Computed properties of NbPt3 (P63/mmc)

NbPt3 was built from NbIr3 (P63/mmc) by replacing Ir by Pt.

Method
Our DFT code relaxed the cell in r2SCAN, with our DFT code's soft PAW datasets, plane waves to 500 eV, Gaussian smearing of 0.1 eV. That geometry also served for the hybrid HSE06 (our DFT code). A copy was also relaxed with PBEsol (our DFT code).

Computing times, on virtual CPUs of a shared AMD EPYC server
Method | k-points | One run
r2SCAN (our DFT code) | 8×8×8 | 49 s on 1 CPU
PBEsol (our DFT code) | 8×8×8 | 28 s on 1 CPU
OFR2 (VASP) | 8×8×8 | not given
SCAN (VASP) | 8×8×8 | not given
HSE06 (our DFT code) | 7×7×7 | 36 s on 8 CPUs
One run is the wall time to compute the 8-atom cell from scratch, at fixed geometry with those k-points, plus any analysis of its bands, orbitals and charges, which differs between methods.

The resistivity is only the part that phonons cause in a perfect, ordered crystal, by the Boltzmann equation with harmonic phonons and no thermal expansion. In tests, half of 74 compounds measured 1.1 to 2 times r2SCAN's value, or 1.2 to 2.1 times PBEsol's, in part from their defects. A quarter measured more, carbides often several times as much, and a few about a third less than was computed. Spin-orbit coupling is left out, and can matter with Pt: in tests with Ta, W, Re, Ir and Pt, leaving it out put the resistivity 4 to 36% low. The mean over directions is the inverse of the mean conductivity, and is near a polycrystal's value. HSE06 tends to make a metal's bands too wide and its moments too large, so a GGA is often nearer to measurement. The density of states is a broadened average over interpolated bands, and can be 20% or more from the value at the Fermi level itself.

Structure
Hexagonal, P63/mmc (No. 194), with a = 5.567 Å, c = 4.665 Å
Nb 2c (1/3, 2/3, 1/4)
Pt 6h (0.3373, 0.1687, 1/4)

Properties
Property | r2SCAN | HSE06 | PBEsol
Formation energy (eV/atom) | −0.703 | n/a | −0.673
Volume per atom (Å³) | 15.65 | n/a | 15.39
Resistivity from phonons at 300 K (mean over directions), in μΩ cm | 41.1 | n/a | 43.3
Bulk modulus (GPa) | n/a | n/a | 282
Density of states at E_F (states/eV per atom) | 0.58 | 0.41 | 0.64

It has no band gap in r2SCAN, and the states at the Fermi level are mainly Pt d and Nb d. It has none in HSE06 either.

Stability
At 0 K, r2SCAN finds no imaginary vibration in a supercell of 96 atoms.